Relaxed structures: ZnS

Biaxial strain was applied to ZnS in the (0001) plane. Positive strain is tensile. The atoms and the rest of the lattice relaxed, so that the only stress is the imposed one.

ZnS (P63mc), +0.75% biaxial strain in the (0001) plane, relaxed in LDA (VASP):
{"group": "P6_3mc", "cell": {"a": 3.772, "c": 6.123}, "sites": [["S", "2b", "1/3", "2/3", 0.3756], ["Zn", "2b", "1/3", "2/3", 0.9994]]}

ZnS (P63mc), +0.75% biaxial strain in the (0001) plane, relaxed in r2SCAN (VASP):
{"group": "P6_3mc", "cell": {"a": 3.834, "c": 6.217}, "sites": [["S", "2b", "1/3", "2/3", 0.3757], ["Zn", "2b", "1/3", "2/3", 0.9993]]}

ZnS (P63mc), +2.25% biaxial strain in the (0001) plane, relaxed in PBEsol (Quantum ESPRESSO):
{"group": "P6_3mc", "cell": {"a": 3.863, "c": 6.117}, "sites": [["S", "2b", "1/3", "2/3", 0.3779], ["Zn", "2b", "1/3", "2/3", 0.9971]]}

ZnS (P63mc), +2.25% biaxial strain in the (0001) plane, relaxed in LDA (VASP):
{"group": "P6_3mc", "cell": {"a": 3.828, "c": 6.067}, "sites": [["S", "2b", "1/3", "2/3", 0.3778], ["Zn", "2b", "1/3", "2/3", 0.9972]]}

ZnS (P63mc), +2.25% biaxial strain in the (0001) plane, relaxed in r2SCAN (VASP):
{"group": "P6_3mc", "cell": {"a": 3.891, "c": 6.165}, "sites": [["S", "2b", "1/3", "2/3", 0.3777], ["Zn", "2b", "1/3", "2/3", 0.9973]]}

ZnS (P63mc), +2.25% biaxial strain in the (0001) plane, other dimensions held, relaxed in PBEsol (Quantum ESPRESSO):
{"group": "P6_3mc", "cell": {"a": 3.863, "c": 6.202}, "sites": [["S", "2b", "1/3", "2/3", 0.3766], ["Zn", "2b", "1/3", "2/3", 0.9984]]}

ZnS (P63mc), +2.25% biaxial strain in the (0001) plane, other dimensions held, relaxed in LDA (VASP):
{"group": "P6_3mc", "cell": {"a": 3.828, "c": 6.152}, "sites": [["S", "2b", "1/3", "2/3", 0.3765], ["Zn", "2b", "1/3", "2/3", 0.9985]]}

ZnS (P63mc), +2.25% biaxial strain in the (0001) plane, other dimensions held, relaxed in r2SCAN (VASP):
{"group": "P6_3mc", "cell": {"a": 3.891, "c": 6.242}, "sites": [["S", "2b", "1/3", "2/3", 0.3766], ["Zn", "2b", "1/3", "2/3", 0.9984]]}
